Relaxed structures from a DFT study of Si on O's site in LiTaO3 (R3c)

They can include metastable forms and reference structures, such as a clean host or a free molecule. Learned potentials proposed many of the starting structures, and made any amorphous part.

A periodic cell (Li16O47SiTa16), relaxed in r2SCAN:
80
Lattice="5.1374 -8.8982 0 -5.1374 -8.8982 0 -5.1374 -2.9661 -9.201" pbc="T T T"
Li -2.551 -16.303 -9.165
Li -5.185 -11.891 -9.185
Li -5.11 -3.01 -9.179
Ta -2.588 -10.554 -8.57
Ta -5.123 -14.834 -8.493
Ta -7.661 -10.375 -8.502
Ta -5.124 -6.018 -8.547
O -1.559 -11.884 -7.727
O -4.416 -4.437 -7.681
O -4.151 -19.575 -7.604
O -4.07 -16.139 -7.558
O -4.066 -7.306 -7.57
O -6.775 -15.137 -7.54
O -1.6 -15.028 -7.534
O -4.503 -13.318 -7.519
O -6.671 -11.728 -7.548
O -4.185 -10.613 -7.505
O -7.032 -8.852 -7.504
Li -4.837 -17.824 -7.189
O -1.735 -9.167 -7.156
Li -7.637 -13.379 -6.957
Li -2.576 -13.39 -6.87
Li -5.088 -8.908 -6.883
Ta 0.101 -12.077 -6.275
Ta -2.545 -16.298 -6.17
Ta -5.166 -11.866 -6.182
Ta -2.581 -7.359 -6.119
Si -1.209 -10.087 -5.741
O -3.513 -17.548 -5.168
O -3.197 -14.746 -5.246
O -0.977 -13.253 -5.208
O -6.166 -13.209 -5.236
O -3.551 -12.124 -5.201
O -5.784 -10.33 -5.212
O -3.632 -8.688 -5.195
O -6.032 -7.575 -5.204
O -3.282 -5.844 -5.229
O -3.465 -3.153 -5.2
O -0.974 -7.436 -5.133
Li 2.502 -10.353 -4.622
Li -5.084 -14.785 -4.543
Li -0.012 -14.827 -4.508
Li -2.992 -10.505 -4.321
Ta -2.55 -13.345 -3.891
Ta -5.184 -8.852 -3.877
Ta -0.046 -8.885 -3.879
Ta -2.565 -4.45 -3.88
O -1.941 -11.763 -2.969
O 0.957 -10.266 -3.001
O 0.669 -7.249 -2.965
O -1.695 -17.971 -2.922
O -1.559 -14.661 -2.9
O -4.187 -13.52 -2.903
O 0.922 -13.544 -2.907
O -4.17 -10.179 -2.899
O -4.499 -7.351 -2.899
O -1.579 -5.737 -2.884
O -1.906 -2.904 -2.947
O -1.622 -9.025 -2.758
Li -2.58 -16.283 -2.359
Li -0.019 -11.86 -2.297
Li 0.028 -2.954 -2.252
Li -2.56 -7.386 -2.236
Ta 0.01 -14.822 -1.575
Ta 2.568 -10.43 -1.649
Ta -2.554 -10.335 -1.58
Ta 0.057 -5.966 -1.609
O -3.577 -11.713 -0.676
O 1.541 -11.71 -0.657
O 1.864 -8.871 -0.669
O -0.64 -4.409 -0.651
O -0.957 -1.729 -0.675
O -1.001 -16.131 -0.595
O -0.659 -13.31 -0.61
O -0.935 -10.61 -0.586
O -3.217 -8.83 -0.629
O -0.967 -7.26 -0.625
O -3.484 -6.118 -0.598
O 1.68 -6.128 -0.562
Li -2.582 -13.278 -0.064

A periodic cell (Li16O47SiTa16, charge +2), relaxed in r2SCAN:
80
Lattice="5.1374 -8.8982 0 -5.1374 -8.8982 0 -5.1374 -2.9661 -9.201" pbc="T T T"
Li -5.129 -11.834 -9.189
Ta -5.199 -5.99 -8.564
Ta -7.69 -10.369 -8.477
Ta -2.575 -10.339 -8.477
Ta -5.161 -14.803 -8.441
O -6.828 -15.039 -7.551
O -4.168 -7.321 -7.576
O -4.143 -16.14 -7.525
O -1.658 -15.057 -7.523
O -4.481 -13.292 -7.515
O -6.678 -11.695 -7.547
O -1.512 -11.667 -7.489
O -4.205 -10.586 -7.518
O -7.08 -8.856 -7.468
O -1.887 -8.878 -7.458
O -4.374 -4.582 -7.501
O -4.208 -19.486 -7.449
Li -5.112 -17.742 -6.979
Li -2.549 -13.321 -6.956
Li -5.157 -8.932 -6.881
Li -7.61 -13.346 -6.846
Ta 0.091 -12.053 -6.363
Ta -2.709 -7.396 -6.264
Ta -2.597 -16.347 -6.196
Ta -5.139 -11.84 -6.192
O -1.075 -13.332 -5.367
O -6.119 -13.182 -5.253
O -0.966 -7.504 -5.287
O -3.352 -3.25 -5.31
O -3.699 -17.606 -5.219
O -3.297 -14.802 -5.197
O -3.492 -12.05 -5.211
O -5.794 -10.321 -5.228
O -3.645 -8.718 -5.243
O -6.126 -7.614 -5.177
O -3.223 -5.915 -5.203
Li 0.004 -14.834 -4.555
Li -5.18 -14.656 -4.636
Li 2.536 -10.371 -4.635
Li -2.88 -10.331 -4.553
Si -0.345 -10.976 -4.102
Ta -2.569 -13.441 -4.022
Ta -5.192 -8.881 -3.879
Ta -0.156 -8.487 -3.925
Ta -2.545 -4.429 -3.905
O -1.62 -11.667 -3.177
O 0.858 -10.41 -3.022
O -4.097 -10.204 -2.965
O -1.455 -5.784 -2.984
O -1.709 -18.033 -2.939
O -1.539 -14.617 -2.929
O 0.957 -13.553 -2.909
O -4.128 -13.509 -2.885
O -1.689 -8.936 -2.854
O -4.525 -7.376 -2.903
O -1.906 -2.928 -2.913
O 0.822 -7.387 -2.706
Li -5.101 -11.84 -2.342
Li -2.6 -7.274 -2.252
Li -2.469 -16.32 -2.204
Li 0.107 -12.02 -1.924
Ta -0.002 -14.823 -1.582
Ta 2.532 -10.389 -1.599
Ta -2.582 -10.292 -1.565
Ta 0.054 -5.926 -1.591
O -3.586 -11.681 -0.71
O -1.028 -16.144 -0.643
O -0.636 -13.285 -0.625
O 1.532 -11.7 -0.619
O -0.944 -10.592 -0.627
O 1.939 -8.867 -0.61
O -3.255 -8.85 -0.577
O -1.016 -7.2 -0.59
O -3.502 -6.146 -0.6
O -0.676 -4.407 -0.63
O -0.97 -1.687 -0.611
O 1.667 -6.079 -0.534
Li -0.071 -17.768 -0.139
Li -2.555 -13.282 -0.049
Li 2.521 -13.333 -0.01

A periodic cell (Li16O47SiTa16, charge +2), relaxed in r2SCAN:
80
Lattice="5.1374 -8.8982 0 -5.1374 -8.8982 0 -5.1374 -2.9661 -9.201" pbc="T T T"
Li -5.149 -11.888 -9.165
Li -2.557 -16.3 -9.122
Li -2.605 -7.38 -9.127
Ta -5.145 -14.827 -8.457
Ta -7.621 -10.385 -8.52
Ta -2.639 -10.331 -8.511
Ta -5.126 -5.856 -8.401
Li -5.192 -17.765 -7.959
O -3.998 -4.371 -7.735
O -4.172 -16.18 -7.48
O -6.765 -15.056 -7.465
O -1.733 -15.126 -7.494
O -4.528 -13.287 -7.502
O -1.656 -11.782 -7.537
O -6.659 -11.68 -7.523
O -4.22 -10.561 -7.48
O -7.053 -8.886 -7.515
O -1.951 -8.846 -7.483
O -4.2 -19.39 -7.351
O -4.162 -7.199 -7.432
Li -2.754 -13.474 -6.853
Li -7.481 -13.342 -6.873
Li -5.142 -8.856 -6.837
Ta -0.2 -12.47 -6.582
Ta -2.561 -16.292 -6.209
Ta -5.117 -11.837 -6.16
Ta -2.548 -7.408 -6.15
Si 0.79 -10.362 -5.65
O -3.408 -17.909 -5.246
O -3.279 -14.842 -5.172
O -1.026 -13.382 -5.172
O -6.193 -13.122 -5.209
O -3.47 -12.112 -5.22
O -5.719 -10.311 -5.182
O -3.556 -8.708 -5.164
O -6.088 -7.63 -5.177
O -3.227 -5.811 -5.217
O -3.564 -2.943 -5.235
O -0.936 -7.622 -5.118
Li -0.03 -5.891 -4.574
Li -5.12 -6.016 -4.524
Li -2.725 -10.415 -4.434
Li -7.397 -10.391 -4.29
Ta -2.597 -13.379 -3.853
Ta -5.127 -8.863 -3.861
Ta -2.607 -4.421 -3.885
Ta -0.078 -8.789 -3.723
O -1.615 -18.007 -2.859
O -4.259 -13.513 -2.901
O 0.881 -13.503 -2.901
O -1.946 -11.813 -2.938
O -4.146 -10.206 -2.884
O -1.713 -9.131 -2.928
O -4.493 -7.325 -2.893
O 0.716 -7.284 -2.908
O -1.607 -5.7 -2.892
O -1.971 -2.872 -2.911
O -1.618 -14.678 -2.841
O 0.949 -10.158 -2.821
Li -0.036 -11.802 -2.305
Li 2.567 -7.429 -2.27
Li -2.606 -7.42 -2.234
Li -0.031 -2.916 -2.211
Ta -0.013 -14.78 -1.605
Ta -0.027 -5.832 -1.568
Ta -2.608 -10.431 -1.533
Ta 2.532 -10.388 -1.53
O -3.211 -8.816 -0.654
O -3.604 -11.754 -0.643
O 1.564 -11.711 -0.568
O -0.945 -10.608 -0.595
O 1.913 -8.812 -0.607
O -1.027 -7.237 -0.65
O 1.606 -6.105 -0.564
O -0.657 -4.375 -0.562
O -0.94 -1.678 -0.57
O -0.989 -16.092 -0.531
O -0.667 -13.323 -0.534
Li -5.149 -8.871 -0.454
O -3.567 -6.125 -0.525

A periodic cell (Li16O47SiTa16, charge +4), relaxed in r2SCAN:
80
Lattice="5.1374 -8.8982 0 -5.1374 -8.8982 0 -5.1374 -2.9661 -9.201" pbc="T T T"
Li -2.623 -16.292 -9.189
Li -5.125 -11.873 -9.171
Ta -5.138 -6.003 -8.564
Ta -7.637 -10.337 -8.541
Ta -2.635 -10.329 -8.541
Ta -5.147 -14.807 -8.384
O -4.226 -19.369 -7.513
O -4.097 -16.111 -7.465
O -1.577 -15.009 -7.486
O -6.739 -11.658 -7.506
O -1.64 -11.736 -7.509
O -4.242 -10.591 -7.529
O -1.946 -8.887 -7.5
O -7.036 -8.82 -7.52
O -4.124 -7.276 -7.546
O -4.356 -4.464 -7.528
O -6.779 -15.055 -7.446
O -4.522 -13.282 -7.439
Li -5.16 -17.673 -7.069
Li -2.636 -13.389 -6.99
Li -7.575 -13.377 -6.898
Li -5.128 -8.911 -6.869
Ta 0.025 -11.892 -6.644
Ta -2.514 -16.351 -6.201
Ta -5.148 -11.795 -6.168
Ta -2.659 -7.426 -6.198
O -3.564 -17.628 -5.187
O -3.145 -14.723 -5.242
O -6.265 -13.104 -5.238
O -5.813 -10.282 -5.219
O -3.615 -8.741 -5.213
O -0.931 -7.709 -5.243
O -6.053 -7.587 -5.178
O -3.219 -5.901 -5.185
O -0.88 -12.974 -5.086
O -3.542 -12.027 -5.139
O 1.389 -11.996 -5.039
Li -5.196 -14.747 -4.82
Li 0 -14.801 -4.57
Li -7.698 -10.38 -4.622
Li -2.704 -10.317 -4.537
Si -0.14 -11.561 -4.129
Ta -2.616 -13.403 -3.936
Ta -5.167 -8.882 -3.874
Ta -0.002 -8.753 -3.924
Ta -2.57 -4.465 -3.862
O -1.558 -11.775 -3.069
O 0.78 -10.49 -3.048
O -1.626 -9.104 -2.957
O -1.684 -18.038 -2.908
O -1.582 -14.628 -2.908
O -4.2 -13.514 -2.892
O 0.834 -13.422 -2.925
O -4.093 -10.194 -2.919
O -4.53 -7.368 -2.869
O 0.696 -7.372 -2.873
O -1.565 -5.777 -2.924
O -1.947 -2.924 -2.902
Li -5.117 -11.813 -2.388
Li -2.518 -16.324 -2.275
Li -2.603 -7.413 -2.324
Li 0.048 -11.93 -1.77
Ta -0.025 -14.793 -1.573
Ta 2.579 -10.415 -1.559
Ta -2.521 -10.34 -1.583
Ta -0.002 -5.904 -1.608
O -3.555 -11.698 -0.685
Li -5.131 -8.857 -0.717
O 1.898 -8.857 -0.66
O -1.041 -16.127 -0.635
O 1.55 -11.682 -0.563
O -0.923 -10.602 -0.568
O -3.175 -8.842 -0.636
O -0.993 -7.237 -0.624
O -3.5 -6.122 -0.624
O 1.621 -6.104 -0.598
O -0.678 -4.399 -0.617
O -0.938 -1.675 -0.604
O -0.629 -13.292 -0.544
Li -2.54 -13.315 0

A periodic cell (Li16O47SiTa16, charge -1, atomic moments summing to 0.7 μB), relaxed in r2SCAN:
80
Lattice="5.1374 -8.8982 0 -5.1374 -8.8982 0 -5.1374 -2.9661 -9.201" pbc="T T T"
Li -5.18 -11.889 -9.169
Li -7.666 -7.389 -9.159
Li -5.133 -3.015 -9.135
Ta -2.606 -10.533 -8.568
Ta -5.13 -14.833 -8.47
Ta -7.653 -10.368 -8.479
Ta -5.119 -5.987 -8.511
O -1.561 -11.855 -7.706
O -4.142 -19.567 -7.573
O -4.432 -4.443 -7.601
O -4.079 -16.138 -7.535
O -6.778 -15.118 -7.516
O -1.612 -15.037 -7.509
O -4.504 -13.314 -7.495
O -6.679 -11.726 -7.518
O -4.197 -10.608 -7.486
O -7.021 -8.851 -7.479
O -4.057 -7.281 -7.533
O -1.782 -9.118 -7.203
Li -4.819 -17.832 -7.138
Li -7.685 -13.367 -6.889
Li -2.561 -13.373 -6.863
Li -5.069 -8.884 -6.859
Ta -2.547 -16.288 -6.152
Ta 0.05 -11.98 -6.224
Ta -5.169 -11.86 -6.156
Ta -2.548 -7.37 -6.082
Si -1.255 -10.037 -5.763
O -3.528 -17.564 -5.182
O -3.209 -14.749 -5.218
O -6.155 -13.199 -5.205
O -1.007 -13.243 -5.197
O -3.556 -12.109 -5.171
O -5.793 -10.325 -5.184
O -3.665 -8.672 -5.181
O -6.055 -7.565 -5.162
O -3.272 -5.858 -5.194
O -3.446 -3.164 -5.168
O -0.93 -7.321 -5.115
Li 2.484 -10.354 -4.574
Li -0.008 -14.812 -4.52
Li -5.068 -14.746 -4.485
Li -2.954 -10.507 -4.262
Ta -0.091 -8.917 -3.965
Ta -2.543 -13.346 -3.874
Ta -2.581 -4.426 -3.871
Ta -5.181 -8.855 -3.848
O -1.679 -17.957 -2.885
O -1.563 -14.663 -2.878
O -4.194 -13.527 -2.894
O 0.908 -13.534 -2.886
O -1.949 -11.776 -2.929
O -4.174 -10.187 -2.873
O 1.012 -10.223 -2.929
O -4.489 -7.348 -2.873
O 0.648 -7.273 -2.923
O -1.887 -2.905 -2.913
O -1.645 -9.051 -2.776
O -1.597 -5.726 -2.849
Li -2.612 -16.297 -2.356
Li -0.014 -11.823 -2.342
Li -2.551 -7.388 -2.233
Li 0.012 -2.967 -2.196
Ta 0.01 -14.818 -1.553
Ta 2.541 -10.43 -1.635
Ta -2.552 -10.328 -1.552
Ta 0.044 -5.98 -1.617
O -0.995 -16.132 -0.58
O -0.669 -13.315 -0.576
O -3.568 -11.704 -0.641
O 1.543 -11.718 -0.621
O -0.93 -10.598 -0.565
O 1.86 -8.873 -0.634
O -3.222 -8.827 -0.603
O -0.977 -7.269 -0.602
O -3.487 -6.109 -0.569
O 1.677 -6.128 -0.554
O -0.624 -4.407 -0.624
O -0.954 -1.723 -0.64
Li -2.601 -13.283 -0.004

A periodic cell (Li16O47SiTa16, charge +1, atomic moments summing to 0.7 μB), relaxed in r2SCAN:
80
Lattice="5.1374 -8.8982 0 -5.1374 -8.8982 0 -5.1374 -2.9661 -9.201" pbc="T T T"
Li -2.552 -7.416 -9.125
Li -0.016 -11.822 -9.02
Ta -2.596 -10.368 -8.59
Ta -5.132 -14.832 -8.488
Ta -7.728 -10.357 -8.471
Ta -5.098 -5.863 -8.417
O -4.502 -13.286 -7.564
O -4.217 -19.436 -7.491
O -4.095 -16.148 -7.535
O -6.755 -15.044 -7.496
O -1.648 -14.978 -7.468
O -6.752 -11.716 -7.516
O -1.617 -11.599 -7.455
O -4.199 -10.588 -7.485
O -1.957 -8.873 -7.483
O -7.003 -8.834 -7.532
O -4.107 -7.202 -7.476
O -4.564 -4.356 -7.424
Li -5.141 -17.727 -7.079
Li -2.58 -13.251 -6.937
Li -5.09 -8.881 -6.909
Li -2.666 -4.407 -6.789
Ta -2.465 -16.3 -6.267
Ta -5.221 -11.921 -6.21
Ta -2.519 -7.41 -6.16
Ta -0.102 -11.711 -6.06
Li -2.932 -10.419 -5.991
O -3.436 -17.732 -5.27
O -3.574 -12.207 -5.27
O -3.573 -8.739 -5.254
O -3.295 -14.911 -5.159
O -6.179 -13.229 -5.222
O -1.067 -13.238 -5.176
O -5.735 -10.358 -5.199
O -0.851 -7.707 -5.213
O -6.043 -7.623 -5.209
O -3.18 -5.909 -5.17
O -3.482 -3.173 -5.161
Li -7.613 -10.458 -4.553
Li -5.103 -5.926 -4.622
Li -0.106 -5.927 -4.512
Si -1.402 -10.668 -4.215
Ta -2.621 -13.521 -3.978
Ta -5.091 -8.922 -3.872
Ta 0.358 -8.801 -3.942
Ta -2.605 -4.406 -3.888
O -1.557 -9.316 -3.116
O -1.85 -11.799 -3.007
O -1.587 -17.986 -2.897
O -1.578 -14.695 -2.893
O -4.207 -13.514 -2.865
O 0.919 -13.544 -2.887
O -4.118 -10.225 -2.854
O 1.133 -10.177 -2.869
O -4.451 -7.368 -2.923
O -1.543 -5.75 -2.905
O -1.869 -2.915 -2.889
O 0.674 -7.319 -2.824
Li -5.111 -11.858 -2.314
Li -2.509 -7.4 -2.345
Li -2.523 -16.313 -2.244
Li 0.105 -11.871 -2.151
Ta 0.017 -14.837 -1.602
Ta 2.648 -10.402 -1.559
Ta -2.609 -10.38 -1.525
Ta -0.05 -5.855 -1.542
O -0.909 -10.6 -0.65
O -0.993 -16.151 -0.615
O -0.626 -13.301 -0.62
O -3.53 -11.703 -0.561
O 1.598 -11.697 -0.611
O -3.18 -8.83 -0.64
O 1.939 -8.848 -0.622
O -1.012 -7.246 -0.614
O -3.497 -6.133 -0.596
O 1.632 -6.084 -0.588
O -0.86 -1.641 -0.564
O -0.666 -4.359 -0.543
Li 2.554 -13.333 -0.018
Li -0.002 -8.902 -0.045

A periodic cell (Li16O47SiTa16, charge +1, atomic moments summing to 0.6 μB), relaxed in r2SCAN:
80
Lattice="5.1374 -8.8982 0 -5.1374 -8.8982 0 -5.1374 -2.9661 -9.201" pbc="T T T"
Li -5.183 -11.921 -9.145
Li -10.202 -11.847 -9.148
Li -7.681 -7.442 -9.106
Ta -2.641 -10.53 -8.566
Ta -7.613 -10.41 -8.511
Ta -5.124 -14.861 -8.434
Ta -5.179 -5.927 -8.44
Li -4.989 -17.879 -8.16
O -4.133 -19.624 -7.671
O -1.591 -11.754 -7.579
O -4.142 -16.229 -7.484
O -6.784 -15.097 -7.456
O -1.641 -15.078 -7.466
O -4.47 -13.348 -7.471
O -6.653 -11.755 -7.527
O -4.23 -10.624 -7.51
O -7.061 -8.888 -7.459
O -4.137 -7.331 -7.509
O -4.505 -4.439 -7.465
O -1.839 -9.044 -7.332
Li -5.155 -8.952 -6.852
Li -2.572 -4.393 -6.859
Li -2.538 -13.379 -6.806
Ta -5.142 -11.898 -6.161
Ta 0.023 -11.811 -6.21
Ta -2.723 -7.34 -6.188
Ta -2.615 -16.39 -6.122
Si -0.949 -9.571 -5.922
O -0.972 -7.921 -5.309
O -3.215 -14.799 -5.202
O -6.146 -13.237 -5.21
O -1.035 -13.119 -5.183
O -3.515 -12.084 -5.18
O -5.778 -10.361 -5.189
O -3.585 -8.758 -5.19
O -6.06 -7.635 -5.176
O -3.259 -5.894 -5.16
O -3.438 -3.16 -5.179
O -3.506 -17.64 -5.024
Li -0.074 -14.782 -4.62
Li -2.553 -1.505 -4.585
Li 0.025 -5.955 -4.51
Li -2.779 -10.461 -4.32
Ta -2.556 -13.354 -3.901
Ta -5.167 -8.916 -3.868
Ta -2.558 -4.404 -3.871
Ta 0.089 -8.973 -3.624
O -1.651 -18.028 -2.862
O -1.545 -14.681 -2.917
O -4.204 -13.528 -2.886
O 0.937 -13.54 -2.887
O -1.938 -11.822 -2.893
O -4.131 -10.228 -2.884
O -4.467 -7.397 -2.891
O 0.672 -7.28 -2.935
O -1.561 -5.775 -2.92
O -1.852 -2.935 -2.862
O 1.003 -10.399 -2.848
O -1.613 -9.135 -2.823
Li -2.556 -16.292 -2.323
Li -2.524 -7.446 -2.265
Li -5.079 -11.872 -2.241
Li -0.05 -11.932 -2.217
Ta 0.029 -14.859 -1.655
Ta 0.013 -5.891 -1.586
Ta 2.614 -10.473 -1.548
Ta -2.576 -10.426 -1.526
O 1.873 -8.896 -0.655
O -0.986 -16.113 -0.561
O -3.583 -11.731 -0.566
O -0.921 -10.662 -0.558
O -3.172 -8.859 -0.65
O -0.965 -7.279 -0.645
O -3.518 -6.139 -0.553
O 1.657 -6.128 -0.58
O -0.661 -4.403 -0.583
O -0.904 -1.688 -0.559
O -0.605 -13.373 -0.542
O 1.605 -11.736 -0.534
Li -2.565 -13.345 -0.096

A periodic cell (Li16O47SiTa16, charge +3, atomic moments summing to 0.7 μB), relaxed in r2SCAN:
80
Lattice="5.1374 -8.8982 0 -5.1374 -8.8982 0 -5.1374 -2.9661 -9.201" pbc="T T T"
Li -2.647 -16.306 -9.188
Li -5.134 -11.853 -9.17
Ta -7.674 -10.374 -8.472
Ta -2.604 -10.344 -8.461
Ta -5.182 -6.005 -8.541
Ta -5.162 -14.798 -8.395
O -4.217 -19.496 -7.471
O -4.13 -16.143 -7.499
O -6.815 -15.037 -7.489
O -1.636 -15.048 -7.481
O -4.487 -13.29 -7.466
O -6.693 -11.698 -7.513
O -1.544 -11.665 -7.461
O -4.225 -10.584 -7.488
O -7.067 -8.859 -7.466
O -4.159 -7.297 -7.538
O -4.381 -4.534 -7.502
O -1.916 -8.868 -7.448
Li -5.125 -17.772 -7.193
Li -2.578 -13.327 -6.904
Li -7.601 -13.357 -6.818
Li -5.151 -8.929 -6.833
Ta 0.074 -12.045 -6.394
Ta -2.571 -16.355 -6.195
Ta -5.147 -11.835 -6.155
Ta -2.693 -7.399 -6.214
O -1.06 -13.28 -5.304
O -3.653 -17.645 -5.197
O -3.287 -14.814 -5.189
O -6.176 -13.152 -5.216
O -3.508 -12.061 -5.164
O -5.793 -10.311 -5.196
O -3.64 -8.709 -5.204
O -6.115 -7.617 -5.158
O -0.963 -7.529 -5.211
O -3.229 -5.893 -5.185
O -3.464 -3.191 -5.219
Li -2.575 -19.27 -4.606
Li -5.214 -14.667 -4.63
Li 0 -14.839 -4.54
Li -2.872 -10.324 -4.534
Ta -2.596 -13.475 -3.984
Si -0.345 -11.115 -4.016
Ta -0.059 -8.554 -3.935
Ta -2.576 -4.434 -3.86
Ta -5.197 -8.882 -3.844
O -1.609 -11.75 -3.099
O 0.808 -10.427 -3.005
O -1.72 -18.034 -2.909
O -1.565 -14.645 -2.898
O -4.166 -13.523 -2.869
O 0.904 -13.519 -2.888
O -4.097 -10.207 -2.936
O -1.637 -9.059 -2.914
O -4.523 -7.373 -2.876
O -1.509 -5.767 -2.933
O -1.936 -2.916 -2.879
O 0.769 -7.363 -2.758
Li -5.104 -11.833 -2.358
Li -2.595 -7.344 -2.263
Li 2.638 -7.424 -2.175
Li 0.1 -12.025 -1.821
Ta -0.013 -14.826 -1.557
Ta 0.017 -5.907 -1.563
Ta 2.567 -10.396 -1.542
Ta -2.572 -10.316 -1.549
O -3.588 -11.695 -0.679
O -1.037 -16.137 -0.604
O -0.628 -13.301 -0.565
O 1.537 -11.688 -0.577
O -0.942 -10.609 -0.589
O 1.921 -8.856 -0.603
O -3.224 -8.848 -0.595
O -1.018 -7.226 -0.593
O -3.513 -6.15 -0.574
O -0.702 -4.402 -0.596
O -0.955 -1.672 -0.571
O 1.634 -6.095 -0.532
Li -0.037 -17.746 -0.168
Li -2.547 -13.306 -0.005

A periodic cell (Li16O47SiTa16, charge +3, atomic moments summing to 0.7 μB), relaxed in r2SCAN:
80
Lattice="5.1374 -8.8982 0 -5.1374 -8.8982 0 -5.1374 -2.9661 -9.201" pbc="T T T"
Li -5.152 -11.86 -9.197
Ta -5.183 -6.012 -8.569
Ta -7.682 -10.373 -8.501
Ta -2.631 -10.33 -8.499
Ta -5.166 -14.816 -8.417
O -4.161 -7.307 -7.56
O -4.238 -19.503 -7.503
O -4.136 -16.151 -7.512
O -6.82 -15.052 -7.508
O -1.638 -15.058 -7.504
O -4.515 -13.303 -7.475
O -6.718 -11.704 -7.532
O -1.597 -11.699 -7.502
O -4.246 -10.59 -7.514
O -7.078 -8.864 -7.489
O -1.924 -8.889 -7.457
O -4.379 -4.546 -7.508
Li -5.127 -17.765 -7.106
Li -7.6 -13.376 -6.869
Li -2.606 -13.351 -6.946
Li -5.165 -8.932 -6.858
Ta 0.008 -12.039 -6.475
Ta -2.572 -16.355 -6.21
Ta -5.163 -11.831 -6.18
Ta -2.704 -7.402 -6.231
O -1.075 -13.29 -5.328
O -3.66 -17.647 -5.223
O -3.294 -14.818 -5.209
O -6.241 -13.13 -5.249
O -3.537 -12.07 -5.177
O -5.808 -10.309 -5.221
O -3.64 -8.721 -5.222
O -6.115 -7.624 -5.177
O -0.968 -7.548 -5.244
O -3.241 -5.889 -5.205
O -3.621 -3.133 -5.105
Li -5.243 -14.675 -4.74
Li -2.574 -19.259 -4.607
Li -0.013 -14.845 -4.568
Li -2.844 -10.345 -4.564
Si -0.246 -11.159 -4.084
Ta -2.587 -13.472 -4.006
Ta -0.072 -8.576 -3.953
Ta -5.192 -8.893 -3.864
Ta -2.599 -4.439 -3.864
O -1.55 -11.763 -3.159
O 0.824 -10.431 -3.002
O -4.092 -10.224 -2.964
O -1.526 -5.771 -2.953
O -1.714 -18.048 -2.924
O -1.576 -14.659 -2.918
O -4.165 -13.528 -2.884
O 0.886 -13.532 -2.889
O -1.651 -9.062 -2.942
O -4.532 -7.385 -2.889
O -1.939 -2.929 -2.891
O 0.761 -7.386 -2.764
Li -5.105 -11.844 -2.384
Li -2.603 -7.361 -2.286
Li 2.637 -7.438 -2.214
Li 0.079 -12.018 -1.84
Ta -0.03 -14.833 -1.573
Ta 2.556 -10.402 -1.559
Ta -2.563 -10.325 -1.583
Ta 0.011 -5.914 -1.607
O -3.587 -11.697 -0.702
O -1.055 -16.152 -0.626
O -0.647 -13.307 -0.584
O 1.532 -11.701 -0.59
O -0.944 -10.62 -0.613
O -3.221 -8.862 -0.626
O 1.903 -8.866 -0.624
O -1.029 -7.226 -0.616
O -3.525 -6.157 -0.596
O 1.625 -6.093 -0.554
O -0.699 -4.413 -0.617
O -0.96 -1.68 -0.587
Li -5.172 -8.856 -0.248
Li -2.557 -13.303 -0.03
Li 2.494 -13.35 -0.008

A periodic cell (Li16O47SiTa16, charge +6), relaxed in r2SCAN:
80
Lattice="5.1374 -8.8982 0 -5.1374 -8.8982 0 -5.1374 -2.9661 -9.201" pbc="T T T"
Li -2.55 -16.288 -9.12
Ta -2.58 -10.373 -8.872
Ta -5.251 -5.87 -8.546
Ta -5.063 -14.816 -8.409
Ta -7.667 -10.284 -8.445
Li -5.156 -17.808 -7.655
O -1.663 -15.006 -7.474
O -6.545 -11.588 -7.454
O -4.31 -7.293 -7.45
O -4.114 -19.424 -7.363
O -4.124 -16.149 -7.433
O -4.426 -13.275 -7.412
O -7.064 -8.794 -7.412
O -4.508 -4.403 -7.432
O -6.719 -15.114 -7.35
O -1.665 -11.456 -7.272
O -3.92 -10.447 -7.297
O -1.918 -8.982 -7.261
Li -7.621 -13.281 -7.002
Li -2.51 -13.319 -6.893
Li -5.243 -8.975 -6.896
Ta -2.814 -7.329 -6.408
Ta 0.108 -11.9 -6.256
Ta -5.121 -11.869 -6.165
Si -2.489 -10.292 -6.174
Ta -2.582 -16.26 -6.127
O -3.156 -14.669 -5.177
O -3.264 -11.653 -5.241
O -5.7 -10.293 -5.174
O -0.968 -10.234 -5.195
O -3.279 -8.951 -5.234
O -3.455 -3.138 -5.175
O -3.655 -17.535 -5.097
O -6.062 -13.143 -5.141
O -0.943 -13.092 -5.143
O -6.071 -7.614 -5.113
O -3.15 -5.975 -5.128
Li -7.665 -10.309 -4.984
Li -0.001 -14.813 -4.588
Li -4.958 -14.635 -4.428
Ta -2.456 -13.265 -3.861
Li -2.602 -10.325 -3.882
Ta -2.548 -4.419 -3.887
Ta 0.031 -9.06 -3.775
Ta -5.173 -8.916 -3.822
Li -2.618 -16.252 -2.991
O 0.502 -7.364 -3
O -4.161 -13.532 -2.924
O 0.957 -13.505 -2.886
O -4.477 -7.36 -2.863
O -1.57 -5.743 -2.887
O -1.633 -17.976 -2.832
O -1.539 -14.58 -2.848
O 0.97 -10.317 -2.839
O -1.616 -9.103 -2.777
O -1.879 -2.93 -2.841
O -1.953 -11.795 -2.726
O -4.134 -10.124 -2.734
Li -5.045 -11.86 -2.356
Li -2.539 -7.428 -2.312
Li -0.036 -11.9 -2.149
Ta 0.116 -14.762 -1.624
Ta 2.596 -10.475 -1.607
Ta -0.064 -5.887 -1.625
Ta -2.546 -10.334 -1.372
Li -2.505 -13.259 -0.784
Li -5.068 -8.851 -0.648
O 1.865 -8.87 -0.599
O 1.669 -6.05 -0.638
O -0.644 -4.341 -0.619
O -0.888 -16.099 -0.501
O -0.563 -13.293 -0.542
O -3.564 -11.675 -0.472
O 1.593 -11.682 -0.532
O -3.182 -8.802 -0.459
O -0.944 -7.185 -0.539
O -3.46 -6.093 -0.528
O -0.944 -1.592 -0.537
O -0.916 -10.57 -0.426
Li -0.059 -8.893 -0.006
